Relaxed structures: InGaSb2

Films of InGaSb2 with (010) faces were cut to different thicknesses. Each has the bulk's composition, and bare surfaces. Indices refer to the conventional cell of the ordered crystal (Cm). The in-plane lattice was held at the bulk's, and all atoms relaxed.

The (010) surface of InGaSb2 (Cm), 11.4 Å film, relaxed in PBEsol:
16
Lattice="6.2657 -0.0003 0 -3.0448 5.5289 0 0 0 21.586" pbc="T T F"
Sb 4.802 2.603 6.104
Sb 1.947 2.915 6.07
In -1.183 5.519 6.856
Ga 1.966 5.52 7.13
Ga 4.074 2.772 8.802
In 0.86 2.761 8.938
Sb 3.36 0.146 9.568
Sb -2.856 5.407 9.59
Sb -1.333 2.642 11.996
Sb 1.837 2.911 12.017
In -0.662 5.525 12.648
Ga 5.597 0.008 12.784
Ga 3.488 2.755 14.456
In 0.34 2.755 14.73
Sb 3.47 0.151 15.516
Sb 3.28 5.367 15.482
